Relaxed structures: In4AlPAs4

A uniaxial stress strained In4AlPAs4 along [100]. Positive strain is tensile. Indices refer to the conventional cell of the ordered crystal (Imm2). On the tetragonal axes of the simpler crystal in which P and As aren't told apart, [100] is of the type <100>. The atoms and the rest of the lattice relaxed, so that the only stress is the imposed one.

In4AlPAs4 (Imm2), relaxed in HSE06 (our DFT code):
{"group": "Imm2", "cell": {"a": 4.225, "b": 4.225, "c": 29.928}, "sites": [["Al", "2a", 0, 0, 0.8514], ["As", "2b", 0, 0.5, 0.2022], ["As", "2b", 0, 0.5, 0.3957], ["As", "2b", 0, 0.5, 0.598], ["As", "2b", 0, 0.5, 0.807], ["In", "2a", 0, 0, 0.0459], ["In", "2a", 0, 0, 0.2544], ["In", "2a", 0, 0, 0.4483], ["In", "2a", 0, 0, 0.6501], ["P", "2b", 0, 0.5, 0.9971]]}

In4AlPAs4 (Imm2), relaxed in PBEsol (our DFT code):
{"group": "Imm2", "cell": {"a": 4.217, "b": 4.217, "c": 29.747}, "sites": [["Al", "2a", 0, 0, 0.8515], ["As", "2b", 0, 0.5, 0.2022], ["As", "2b", 0, 0.5, 0.3958], ["As", "2b", 0, 0.5, 0.5979], ["As", "2b", 0, 0.5, 0.8071], ["In", "2a", 0, 0, 0.0458], ["In", "2a", 0, 0, 0.2544], ["In", "2a", 0, 0, 0.4484], ["In", "2a", 0, 0, 0.65], ["P", "2b", 0, 0.5, 0.9971]]}

In4AlPAs4 (Imm2), relaxed in r2SCAN (our DFT code):
{"group": "Imm2", "cell": {"a": 4.227, "b": 4.227, "c": 29.897}, "sites": [["Al", "2a", 0, 0, 0.8514], ["As", "2b", 0, 0.5, 0.2023], ["As", "2b", 0, 0.5, 0.3955], ["As", "2b", 0, 0.5, 0.598], ["As", "2b", 0, 0.5, 0.8072], ["In", "2a", 0, 0, 0.0459], ["In", "2a", 0, 0, 0.2544], ["In", "2a", 0, 0, 0.4482], ["In", "2a", 0, 0, 0.6501], ["P", "2b", 0, 0.5, 0.997]]}

In4AlPAs4 (Imm2), relaxed in LDA (VASP):
{"group": "Imm2", "cell": {"a": 4.186, "b": 4.186, "c": 29.511}, "sites": [["Al", "2a", 0, 0, 0.8514], ["As", "2b", 0, 0.5, 0.2021], ["As", "2b", 0, 0.5, 0.3959], ["As", "2b", 0, 0.5, 0.5979], ["As", "2b", 0, 0.5, 0.8069], ["In", "2a", 0, 0, 0.0458], ["In", "2a", 0, 0, 0.2542], ["In", "2a", 0, 0, 0.4485], ["In", "2a", 0, 0, 0.65], ["P", "2b", 0, 0.5, 0.9972]]}

In4AlPAs4 (Imm2), relaxed in SOGGA11 (VASP):
{"group": "Imm2", "cell": {"a": 4.247, "b": 4.248, "c": 29.982}, "sites": [["Al", "2b", 0, 0.5, 0.8515], ["As", "2a", 0, 0, 0.203], ["As", "2a", 0, 0, 0.3942], ["As", "2a", 0, 0, 0.5979], ["As", "2a", 0, 0, 0.8086], ["In", "2b", 0, 0.5, 0.0454], ["In", "2b", 0, 0.5, 0.2555], ["In", "2b", 0, 0.5, 0.4472], ["In", "2b", 0, 0.5, 0.6504], ["P", "2a", 0, 0, 0.9963]]}

In4AlPAs4 (Imm2), relaxed in r2SCAN+D4 (our DFT code):
{"group": "Imm2", "cell": {"a": 4.213, "b": 4.213, "c": 29.794}, "sites": [["Al", "2b", 0, 0.5, 0.8514], ["As", "2a", 0, 0, 0.2023], ["As", "2a", 0, 0, 0.3955], ["As", "2a", 0, 0, 0.598], ["As", "2a", 0, 0, 0.8072], ["In", "2b", 0, 0.5, 0.0458], ["In", "2b", 0, 0.5, 0.2545], ["In", "2b", 0, 0.5, 0.4481], ["In", "2b", 0, 0.5, 0.6501], ["P", "2a", 0, 0, 0.997]]}

In4AlPAs4 (Imm2), relaxed in HSEsol (our DFT code):
{"group": "Imm2", "cell": {"a": 4.189, "b": 4.189, "c": 29.626}, "sites": [["Al", "2b", 0, 0.5, 0.8514], ["As", "2a", 0, 0, 0.2021], ["As", "2a", 0, 0, 0.3959], ["As", "2a", 0, 0, 0.598], ["As", "2a", 0, 0, 0.8068], ["In", "2b", 0, 0.5, 0.046], ["In", "2b", 0, 0.5, 0.2542], ["In", "2b", 0, 0.5, 0.4484], ["In", "2b", 0, 0.5, 0.65], ["P", "2a", 0, 0, 0.9972]]}

In4AlPAs4 (Imm2), +1% uniaxial strain along [100], relaxed in HSE06 (our DFT code):
{"group": "Imm2", "cell": {"a": 4.224, "b": 4.267, "c": 29.773}, "sites": [["Al", "2a", 0, 0, 0.6485], ["As", "2b", 0, 0.5, 0.1931], ["As", "2b", 0, 0.5, 0.4022], ["As", "2b", 0, 0.5, 0.6044], ["As", "2b", 0, 0.5, 0.7979], ["In", "2a", 0, 0, 0.0515], ["In", "2a", 0, 0, 0.2454], ["In", "2a", 0, 0, 0.454], ["In", "2a", 0, 0, 0.8498], ["P", "2b", 0, 0.5, 0.0031]]}

In4AlPAs4 (Imm2), +1% uniaxial strain along [100], relaxed in PBEsol (our DFT code):
{"group": "Imm2", "cell": {"a": 4.216, "b": 4.259, "c": 29.583}, "sites": [["Al", "2b", 0, 0.5, 0.6484], ["As", "2a", 0, 0, 0.1931], ["As", "2a", 0, 0, 0.4023], ["As", "2a", 0, 0, 0.6044], ["As", "2a", 0, 0, 0.7979], ["In", "2b", 0, 0.5, 0.0515], ["In", "2b", 0, 0.5, 0.2454], ["In", "2b", 0, 0.5, 0.4541], ["In", "2b", 0, 0.5, 0.8498], ["P", "2a", 0, 0, 0.0031]]}

In4AlPAs4 (Imm2), +1% uniaxial strain along [100], relaxed in r2SCAN (our DFT code):
{"group": "Imm2", "cell": {"a": 4.227, "b": 4.269, "c": 29.737}, "sites": [["Al", "2a", 0, 0, 0.6485], ["As", "2b", 0, 0.5, 0.1929], ["As", "2b", 0, 0.5, 0.4022], ["As", "2b", 0, 0.5, 0.6046], ["As", "2b", 0, 0.5, 0.7978], ["In", "2a", 0, 0, 0.0517], ["In", "2a", 0, 0, 0.2454], ["In", "2a", 0, 0, 0.454], ["In", "2a", 0, 0, 0.8497], ["P", "2b", 0, 0.5, 0.0032]]}

In4AlPAs4 (Imm2), +1% uniaxial strain along [100], relaxed in SOGGA11 (VASP):
{"group": "Imm2", "cell": {"a": 4.247, "b": 4.29, "c": 29.782}, "sites": [["Al", "2a", 0, 0, 0.6483], ["As", "2b", 0, 0.5, 0.1915], ["As", "2b", 0, 0.5, 0.4024], ["As", "2b", 0, 0.5, 0.606], ["As", "2b", 0, 0.5, 0.7972], ["In", "2a", 0, 0, 0.0526], ["In", "2a", 0, 0, 0.2442], ["In", "2a", 0, 0, 0.4545], ["In", "2a", 0, 0, 0.8494], ["P", "2b", 0, 0.5, 0.004]]}

In4AlPAs4 (Imm2), +1% uniaxial strain along [100], relaxed in r2SCAN+D4 (our DFT code):
{"group": "Imm2", "cell": {"a": 4.213, "b": 4.255, "c": 29.632}, "sites": [["Al", "2a", 0, 0, 0.6485], ["As", "2b", 0, 0.5, 0.1929], ["As", "2b", 0, 0.5, 0.4022], ["As", "2b", 0, 0.5, 0.6047], ["As", "2b", 0, 0.5, 0.7978], ["In", "2a", 0, 0, 0.0517], ["In", "2a", 0, 0, 0.2453], ["In", "2a", 0, 0, 0.454], ["In", "2a", 0, 0, 0.8497], ["P", "2b", 0, 0.5, 0.0032]]}

In4AlPAs4 (Imm2), +1% uniaxial strain along [100], relaxed in HSEsol (our DFT code):
{"group": "Imm2", "cell": {"a": 4.188, "b": 4.231, "c": 29.467}, "sites": [["Al", "2a", 0, 0, 0.6485], ["As", "2b", 0, 0.5, 0.1933], ["As", "2b", 0, 0.5, 0.4022], ["As", "2b", 0, 0.5, 0.6043], ["As", "2b", 0, 0.5, 0.798], ["In", "2a", 0, 0, 0.0514], ["In", "2a", 0, 0, 0.2456], ["In", "2a", 0, 0, 0.4539], ["In", "2a", 0, 0, 0.8498], ["P", "2b", 0, 0.5, 0.003]]}

In4AlPAs4 (Imm2), +2% uniaxial strain along [100], relaxed in HSE06 (our DFT code):
{"group": "Imm2", "cell": {"a": 4.224, "b": 4.309, "c": 29.616}, "sites": [["Al", "2a", 0, 0, 0.6483], ["As", "2b", 0, 0.5, 0.1932], ["As", "2b", 0, 0.5, 0.4024], ["As", "2b", 0, 0.5, 0.6046], ["As", "2b", 0, 0.5, 0.7981], ["In", "2a", 0, 0, 0.0514], ["In", "2a", 0, 0, 0.2452], ["In", "2a", 0, 0, 0.4539], ["In", "2a", 0, 0, 0.8496], ["P", "2b", 0, 0.5, 0.0033]]}

In4AlPAs4 (Imm2), +2% uniaxial strain along [100], relaxed in PBEsol (our DFT code):
{"group": "Imm2", "cell": {"a": 4.216, "b": 4.301, "c": 29.416}, "sites": [["Al", "2b", 0, 0.5, 0.6482], ["As", "2a", 0, 0, 0.1932], ["As", "2a", 0, 0, 0.4025], ["As", "2a", 0, 0, 0.6046], ["As", "2a", 0, 0, 0.7981], ["In", "2b", 0, 0.5, 0.0513], ["In", "2b", 0, 0.5, 0.2452], ["In", "2b", 0, 0.5, 0.4539], ["In", "2b", 0, 0.5, 0.8496], ["P", "2a", 0, 0, 0.0033]]}

In4AlPAs4 (Imm2), +2% uniaxial strain along [100], relaxed in r2SCAN (our DFT code):
{"group": "Imm2", "cell": {"a": 4.227, "b": 4.312, "c": 29.575}, "sites": [["Al", "2b", 0, 0.5, 0.6483], ["As", "2a", 0, 0, 0.1931], ["As", "2a", 0, 0, 0.4024], ["As", "2a", 0, 0, 0.6048], ["As", "2a", 0, 0, 0.798], ["In", "2b", 0, 0.5, 0.0515], ["In", "2b", 0, 0.5, 0.2451], ["In", "2b", 0, 0.5, 0.4538], ["In", "2b", 0, 0.5, 0.8496], ["P", "2a", 0, 0, 0.0033]]}

In4AlPAs4 (Imm2), +2% uniaxial strain along [100], relaxed in SOGGA11 (VASP):
{"group": "Imm2", "cell": {"a": 4.247, "b": 4.332, "c": 29.575}, "sites": [["Al", "2b", 0, 0.5, 0.6481], ["As", "2a", 0, 0, 0.1915], ["As", "2a", 0, 0, 0.4026], ["As", "2a", 0, 0, 0.6063], ["As", "2a", 0, 0, 0.7973], ["In", "2b", 0, 0.5, 0.0525], ["In", "2b", 0, 0.5, 0.2439], ["In", "2b", 0, 0.5, 0.4544], ["In", "2b", 0, 0.5, 0.8492], ["P", "2a", 0, 0, 0.0042]]}

In4AlPAs4 (Imm2), +2% uniaxial strain along [100], relaxed in r2SCAN+D4 (our DFT code):
{"group": "Imm2", "cell": {"a": 4.213, "b": 4.297, "c": 29.466}, "sites": [["Al", "2a", 0, 0, 0.6483], ["As", "2b", 0, 0.5, 0.193], ["As", "2b", 0, 0.5, 0.4024], ["As", "2b", 0, 0.5, 0.6049], ["As", "2b", 0, 0.5, 0.798], ["In", "2a", 0, 0, 0.0516], ["In", "2a", 0, 0, 0.2451], ["In", "2a", 0, 0, 0.4539], ["In", "2a", 0, 0, 0.8495], ["P", "2b", 0, 0.5, 0.0034]]}

In4AlPAs4 (Imm2), +2% uniaxial strain along [100], relaxed in HSEsol (our DFT code):
{"group": "Imm2", "cell": {"a": 4.188, "b": 4.273, "c": 29.304}, "sites": [["Al", "2b", 0, 0.5, 0.6483], ["As", "2a", 0, 0, 0.1934], ["As", "2a", 0, 0, 0.4024], ["As", "2a", 0, 0, 0.6045], ["As", "2a", 0, 0, 0.7982], ["In", "2b", 0, 0.5, 0.0513], ["In", "2b", 0, 0.5, 0.2454], ["In", "2b", 0, 0.5, 0.4538], ["In", "2b", 0, 0.5, 0.8496], ["P", "2a", 0, 0, 0.0032]]}

In4AlPAs4 (Imm2), +3% uniaxial strain along [100], relaxed in HSE06 (our DFT code):
{"group": "Imm2", "cell": {"a": 4.223, "b": 4.352, "c": 29.457}, "sites": [["Al", "2a", 0, 0, 0.6482], ["As", "2b", 0, 0.5, 0.1933], ["As", "2b", 0, 0.5, 0.4026], ["As", "2b", 0, 0.5, 0.6048], ["As", "2b", 0, 0.5, 0.7982], ["In", "2a", 0, 0, 0.0513], ["In", "2a", 0, 0, 0.245], ["In", "2a", 0, 0, 0.4537], ["In", "2a", 0, 0, 0.8494], ["P", "2b", 0, 0.5, 0.0034]]}

In4AlPAs4 (Imm2), +3% uniaxial strain along [100], relaxed in PBEsol (our DFT code):
{"group": "Imm2", "cell": {"a": 4.216, "b": 4.343, "c": 29.245}, "sites": [["Al", "2a", 0, 0, 0.6481], ["As", "2b", 0, 0.5, 0.1933], ["As", "2b", 0, 0.5, 0.4027], ["As", "2b", 0, 0.5, 0.6048], ["As", "2b", 0, 0.5, 0.7982], ["In", "2a", 0, 0, 0.0512], ["In", "2a", 0, 0, 0.245], ["In", "2a", 0, 0, 0.4538], ["In", "2a", 0, 0, 0.8495], ["P", "2b", 0, 0.5, 0.0035]]}

In4AlPAs4 (Imm2), +3% uniaxial strain along [100], relaxed in r2SCAN (our DFT code):
{"group": "Imm2", "cell": {"a": 4.227, "b": 4.354, "c": 29.41}, "sites": [["Al", "2a", 0, 0, 0.6482], ["As", "2b", 0, 0.5, 0.1932], ["As", "2b", 0, 0.5, 0.4026], ["As", "2b", 0, 0.5, 0.605], ["As", "2b", 0, 0.5, 0.7981], ["In", "2a", 0, 0, 0.0514], ["In", "2a", 0, 0, 0.2449], ["In", "2a", 0, 0, 0.4537], ["In", "2a", 0, 0, 0.8494], ["P", "2b", 0, 0.5, 0.0035]]}

In4AlPAs4 (Imm2), +3% uniaxial strain along [100], relaxed in LDA (VASP):
{"group": "Imm2", "cell": {"a": 4.185, "b": 4.312, "c": 29.004}, "sites": [["Al", "2b", 0, 0.5, 0.6481], ["As", "2a", 0, 0, 0.1935], ["As", "2a", 0, 0, 0.4026], ["As", "2a", 0, 0, 0.6047], ["As", "2a", 0, 0, 0.7983], ["In", "2b", 0, 0.5, 0.0511], ["In", "2b", 0, 0.5, 0.2451], ["In", "2b", 0, 0.5, 0.4537], ["In", "2b", 0, 0.5, 0.8495], ["P", "2a", 0, 0, 0.0034]]}

In4AlPAs4 (Imm2), +3% uniaxial strain along [100], relaxed in SOGGA11 (VASP):
{"group": "Imm2", "cell": {"a": 4.248, "b": 4.375, "c": 29.353}, "sites": [["Al", "2b", 0, 0.5, 0.6479], ["As", "2a", 0, 0, 0.1916], ["As", "2a", 0, 0, 0.4028], ["As", "2a", 0, 0, 0.6066], ["As", "2a", 0, 0, 0.7975], ["In", "2b", 0, 0.5, 0.0523], ["In", "2b", 0, 0.5, 0.2436], ["In", "2b", 0, 0.5, 0.4542], ["In", "2b", 0, 0.5, 0.849], ["P", "2a", 0, 0, 0.0045]]}

In4AlPAs4 (Imm2), +3% uniaxial strain along [100], relaxed in r2SCAN+D4 (our DFT code):
{"group": "Imm2", "cell": {"a": 4.213, "b": 4.34, "c": 29.296}, "sites": [["Al", "2a", 0, 0, 0.6482], ["As", "2b", 0, 0.5, 0.1931], ["As", "2b", 0, 0.5, 0.4026], ["As", "2b", 0, 0.5, 0.6051], ["As", "2b", 0, 0.5, 0.7981], ["In", "2a", 0, 0, 0.0514], ["In", "2a", 0, 0, 0.2449], ["In", "2a", 0, 0, 0.4537], ["In", "2a", 0, 0, 0.8494], ["P", "2b", 0, 0.5, 0.0036]]}

In4AlPAs4 (Imm2), +3% uniaxial strain along [100], relaxed in HSEsol (our DFT code):
{"group": "Imm2", "cell": {"a": 4.188, "b": 4.315, "c": 29.139}, "sites": [["Al", "2a", 0, 0, 0.6482], ["As", "2b", 0, 0.5, 0.1935], ["As", "2b", 0, 0.5, 0.4025], ["As", "2b", 0, 0.5, 0.6047], ["As", "2b", 0, 0.5, 0.7983], ["In", "2a", 0, 0, 0.0512], ["In", "2a", 0, 0, 0.2451], ["In", "2a", 0, 0, 0.4536], ["In", "2a", 0, 0, 0.8494], ["P", "2b", 0, 0.5, 0.0034]]}

In4AlPAs4 (Imm2), +3% uniaxial strain along [100], other dimensions held, relaxed in HSE06 (our DFT code):
{"group": "Imm2", "cell": {"a": 4.225, "b": 4.352, "c": 29.928}, "sites": [["Al", "2a", 0, 0, 0.6482], ["As", "2b", 0, 0.5, 0.1935], ["As", "2b", 0, 0.5, 0.4025], ["As", "2b", 0, 0.5, 0.6046], ["As", "2b", 0, 0.5, 0.7982], ["In", "2a", 0, 0, 0.0512], ["In", "2a", 0, 0, 0.2452], ["In", "2a", 0, 0, 0.4537], ["In", "2a", 0, 0, 0.8495], ["P", "2b", 0, 0.5, 0.0033]]}

In4AlPAs4 (Imm2), +3% uniaxial strain along [100], other dimensions held, relaxed in PBEsol (our DFT code):
{"group": "Imm2", "cell": {"a": 4.217, "b": 4.343, "c": 29.747}, "sites": [["Al", "2a", 0, 0, 0.6481], ["As", "2b", 0, 0.5, 0.1934], ["As", "2b", 0, 0.5, 0.4026], ["As", "2b", 0, 0.5, 0.6046], ["As", "2b", 0, 0.5, 0.7983], ["In", "2a", 0, 0, 0.0511], ["In", "2a", 0, 0, 0.2451], ["In", "2a", 0, 0, 0.4538], ["In", "2a", 0, 0, 0.8495], ["P", "2b", 0, 0.5, 0.0034]]}

In4AlPAs4 (Imm2), +3% uniaxial strain along [100], other dimensions held, relaxed in r2SCAN (our DFT code):
{"group": "Imm2", "cell": {"a": 4.227, "b": 4.354, "c": 29.897}, "sites": [["Al", "2a", 0, 0, 0.6483], ["As", "2b", 0, 0.5, 0.1933], ["As", "2b", 0, 0.5, 0.4025], ["As", "2b", 0, 0.5, 0.6048], ["As", "2b", 0, 0.5, 0.7982], ["In", "2a", 0, 0, 0.0514], ["In", "2a", 0, 0, 0.2451], ["In", "2a", 0, 0, 0.4537], ["In", "2a", 0, 0, 0.8494], ["P", "2b", 0, 0.5, 0.0034]]}

In4AlPAs4 (Imm2), +3% uniaxial strain along [100], other dimensions held, relaxed in SOGGA11 (VASP):
{"group": "Imm2", "cell": {"a": 4.248, "b": 4.375, "c": 29.979}, "sites": [["Al", "2b", 0, 0.5, 0.6479], ["As", "2a", 0, 0, 0.1919], ["As", "2a", 0, 0, 0.4027], ["As", "2a", 0, 0, 0.6063], ["As", "2a", 0, 0, 0.7975], ["In", "2b", 0, 0.5, 0.0522], ["In", "2b", 0, 0.5, 0.2439], ["In", "2b", 0, 0.5, 0.4541], ["In", "2b", 0, 0.5, 0.8491], ["P", "2a", 0, 0, 0.0043]]}

In4AlPAs4 (Imm2), +3% uniaxial strain along [100], other dimensions held, relaxed in r2SCAN+D4 (our DFT code):
{"group": "Imm2", "cell": {"a": 4.213, "b": 4.34, "c": 29.795}, "sites": [["Al", "2b", 0, 0.5, 0.6482], ["As", "2a", 0, 0, 0.1933], ["As", "2a", 0, 0, 0.4025], ["As", "2a", 0, 0, 0.6049], ["As", "2a", 0, 0, 0.7981], ["In", "2b", 0, 0.5, 0.0514], ["In", "2b", 0, 0.5, 0.245], ["In", "2b", 0, 0.5, 0.4537], ["In", "2b", 0, 0.5, 0.8494], ["P", "2a", 0, 0, 0.0034]]}

In4AlPAs4 (Imm2), +3% uniaxial strain along [100], other dimensions held, relaxed in HSEsol (our DFT code):
{"group": "Imm2", "cell": {"a": 4.189, "b": 4.315, "c": 29.629}, "sites": [["Al", "2b", 0, 0.5, 0.6483], ["As", "2a", 0, 0, 0.1937], ["As", "2a", 0, 0, 0.4025], ["As", "2a", 0, 0, 0.6045], ["As", "2a", 0, 0, 0.7983], ["In", "2b", 0, 0.5, 0.0511], ["In", "2b", 0, 0.5, 0.2453], ["In", "2b", 0, 0.5, 0.4536], ["In", "2b", 0, 0.5, 0.8495], ["P", "2a", 0, 0, 0.0032]]}
